Relaxed structures: HfTiAsP

One point defect at a time was put into HfTiAsP: Ti vacancy; As vacancy; Ti interstitial. The perfect cell has 32 atoms. Its lattice was held, and the atoms relaxed.

A neutral Ti vacancy in HfTiAsP (P63mc), 32-atom cell, relaxed in r2SCAN:
{"group": "P3m1", "cell": {"a": 7.283, "c": 12.196}, "sites": [["As", "1a", 0, 0, 0.6435], ["As", "1c", "2/3", "1/3", 0.144], ["As", "3d", 0.1653, 0.3306, 0.1449], ["As", "3d", 0.5003, 0.0005, 0.6435], ["Hf", "1a", 0, 0, 0.006], ["Hf", "1c", "2/3", "1/3", 0.5013], ["Hf", "3d", 0.0061, 0.5031, 0.0032], ["Hf", "3d", 0.1656, 0.3312, 0.4998], ["P", "1b", "1/3", "2/3", 0.3815], ["P", "1b", "1/3", "2/3", 0.8791], ["P", "3d", 0.329, 0.1645, 0.3772], ["P", "3d", 0.3338, 0.1669, 0.8836], ["Ti", "1c", "2/3", "1/3", 0.7759], ["Ti", "3d", 0.0002, 0.5001, 0.2755], ["Ti", "3d", 0.1655, 0.3309, 0.7763]]}

A neutral Ti vacancy in HfTiAsP (P63mc), 32-atom cell, relaxed in PBEsol:
{"group": "P3m1", "cell": {"a": 7.2, "c": 12.133}, "sites": [["As", "1a", 0, 0, 0.6444], ["As", "1c", "2/3", "1/3", 0.1448], ["As", "3d", 0.1638, 0.3276, 0.1472], ["As", "3d", 0.5008, 0.0017, 0.6439], ["Hf", "1a", 0, 0, 0.0045], ["Hf", "1c", "2/3", "1/3", 0.4987], ["Hf", "3d", 0.0058, 0.5029, 0.0035], ["Hf", "3d", 0.1657, 0.3314, 0.4998], ["P", "1b", "1/3", "2/3", 0.3809], ["P", "1b", "1/3", "2/3", 0.879], ["P", "3d", 0.3237, 0.1618, 0.3744], ["P", "3d", 0.3345, 0.1672, 0.8832], ["Ti", "1c", "2/3", "1/3", 0.7764], ["Ti", "3d", 0.1655, 0.331, 0.7767], ["Ti", "3d", 0.5001, 0.0002, 0.2762]]}

A neutral As vacancy in HfTiAsP (P63mc), 32-atom cell, relaxed in r2SCAN:
{"group": "P3m1", "cell": {"a": 7.283, "c": 12.196}, "sites": [["As", "1c", "2/3", "1/3", 0.1449], ["As", "3d", 0.0012, 0.5006, 0.6429], ["As", "3d", 0.1657, 0.3314, 0.1435], ["Hf", "1a", 0, 0, 0.9973], ["Hf", "1c", "2/3", "1/3", 0.5008], ["Hf", "3d", 0.1683, 0.3367, 0.4996], ["Hf", "3d", 0.5014, 0.0027, 0.0013], ["P", "1b", "1/3", "2/3", 0.3836], ["P", "1b", "1/3", "2/3", 0.8881], ["P", "3d", 0.331, 0.1655, 0.8772], ["P", "3d", 0.3335, 0.1668, 0.3821], ["Ti", "1a", 0, 0, 0.2785], ["Ti", "1c", "2/3", "1/3", 0.7759], ["Ti", "3d", 0.0025, 0.5012, 0.2765], ["Ti", "3d", 0.1776, 0.3552, 0.7792]]}

A neutral As vacancy in HfTiAsP (P63mc), 32-atom cell, relaxed in PBEsol:
{"group": "P3m1", "cell": {"a": 7.2, "c": 12.133}, "sites": [["As", "1c", "2/3", "1/3", 0.1462], ["As", "3d", 0.0013, 0.5007, 0.6435], ["As", "3d", 0.1658, 0.3317, 0.1441], ["Hf", "1a", 0, 0, 0.9973], ["Hf", "1c", "2/3", "1/3", 0.5004], ["Hf", "3d", 0.1674, 0.3349, 0.4998], ["Hf", "3d", 0.5017, 0.0035, 0.001], ["P", "1b", "1/3", "2/3", 0.3838], ["P", "1b", "1/3", "2/3", 0.8871], ["P", "3d", 0.3312, 0.1656, 0.8769], ["P", "3d", 0.3337, 0.1668, 0.381], ["Ti", "1a", 0, 0, 0.2785], ["Ti", "1c", "2/3", "1/3", 0.7761], ["Ti", "3d", 0.0033, 0.5017, 0.2769], ["Ti", "3d", 0.1762, 0.3523, 0.779]]}

A neutral Ti interstitial in HfTiAsP (P63mc), 32-atom cell, relaxed in r2SCAN:
{"group": "P3m1", "cell": {"a": 7.283, "c": 12.196}, "sites": [["As", "1a", 0, 0, 0.1414], ["As", "1b", "1/3", "2/3", 0.6372], ["As", "3d", 0.3029, 0.1515, 0.6357], ["As", "3d", 0.5005, 0.001, 0.1417], ["Hf", "1a", 0, 0, 0.4865], ["Hf", "1b", "1/3", "2/3", 0.0014], ["Hf", "3d", 0.0025, 0.5013, 0.4919], ["Hf", "3d", 0.3362, 0.1681, 0.0006], ["P", "1c", "2/3", "1/3", 0.3752], ["P", "1c", "2/3", "1/3", 0.8717], ["P", "3d", 0.165, 0.3299, 0.8859], ["P", "3d", 0.1678, 0.3355, 0.3735], ["Ti", "1a", 0, 0, 0.7815], ["Ti", "1b", "1/3", "2/3", 0.2726], ["Ti", "1c", "2/3", "1/3", 0.6763], ["Ti", "3d", 0.0283, 0.5142, 0.7804], ["Ti", "3d", 0.3344, 0.1672, 0.2733]]}

A neutral Ti interstitial in HfTiAsP (P63mc), 32-atom cell, relaxed in PBEsol:
{"group": "P3m1", "cell": {"a": 7.2, "c": 12.133}, "sites": [["As", "1a", 0, 0, 0.1419], ["As", "1b", "1/3", "2/3", 0.6375], ["As", "3d", 0.2996, 0.1498, 0.6371], ["As", "3d", 0.5006, 0.0012, 0.1425], ["Hf", "1a", 0, 0, 0.4857], ["Hf", "1b", "1/3", "2/3", 0.0013], ["Hf", "3d", 0.0019, 0.501, 0.4922], ["Hf", "3d", 0.337, 0.1685, 0.0002], ["P", "1c", "2/3", "1/3", 0.3748], ["P", "1c", "2/3", "1/3", 0.8702], ["P", "3d", 0.1652, 0.3304, 0.8856], ["P", "3d", 0.1679, 0.3358, 0.3727], ["Ti", "1a", 0, 0, 0.7832], ["Ti", "1b", "1/3", "2/3", 0.2726], ["Ti", "1c", "2/3", "1/3", 0.6743], ["Ti", "3d", 0.0281, 0.5141, 0.7801], ["Ti", "3d", 0.3343, 0.1672, 0.2735]]}
